Ba2B2S5 (P1)

This crystal was modelled from Sr2B2S5 (P1) by replacing Sr by Ba.

Method
Structure relaxed by r2SCAN in our DFT code. Also run on that structure: the hybrid HSE06 (our DFT code) and TASK (VASP). Relaxed separately: PBEsol (our DFT code).

Computing times, on virtual CPUs of a shared Intel Xeon server
Method | k-points | One run
r2SCAN (our DFT code) | 5×5×3 | 2.3 min on 1 CPU
PBEsol (our DFT code) | 5×5×3 | 84 s on 1 CPU
rSCAN (Quantum ESPRESSO) | 5×5×3 | not given
TASK (VASP) | 5×5×3 | not given
HSE06 (our DFT code) | 3×3×2 | 96 s on 1 CPU
One run is the wall time to compute the 9-atom cell from scratch, at fixed geometry with those k-points, plus any analysis of its bands, orbitals and charges, which differs between methods.

The formation energy's elemental references include the S8 molecule. TASK is a meta-GGA for band gaps, whose exchange depends strongly on the kinetic energy density, with LDA correlation.

Structure
The crystal is triclinic, P1 (No. 1), with a = 5.926 Å, b = 6.464 Å, c = 8.012 Å, α = 104.7°, β = 98.0°, γ = 115.3°. Its sites are B (0.379, 0.319, 0.599), (0.675, 0.311, 0.976); S (0.602, 0.623, 0.615), (0.007, 0.525, 0.005), (0.080, 0.120, 0.421), (0.396, 0.172, 0.769), (0.579, 0.164, 0.137); Ba (0.986, 0.003, 0.999), (0.067, 0.619, 0.440).

Stability
At 0 K, r2SCAN finds no imaginary vibration at the zone centre.

Properties
Property | Method and value
Band gap (eV) | r2SCAN gives 3.01, HSE06 gives 3.68, PBEsol gives 2.51, TASK gives 3.67
Formation energy (eV/atom) | r2SCAN gives −1.426, PBEsol gives −1.233
Volume per atom (Å³) | r2SCAN gives 28.59, PBEsol gives 27.52
Mean static permittivity | r2SCAN gives 7.4, PBEsol gives 7.7
Bulk modulus (GPa) | PBEsol gives 20
Harmonic-mean electron mass (m_e) | PBEsol gives 1.650
Harmonic-mean hole mass (m_e) | r2SCAN gives 1.15, PBEsol gives 1.04, TASK gives 1.29
Long-wavelength refractive index | r2SCAN gives 1.94, PBEsol gives 2.05
Shear modulus (GPa) | PBEsol gives 9
Debye temperature from elasticity (K) | PBEsol gives 189

In r2SCAN the gap is nearly direct; the valence edge is mainly S p; the conduction edge is mainly B p and S p.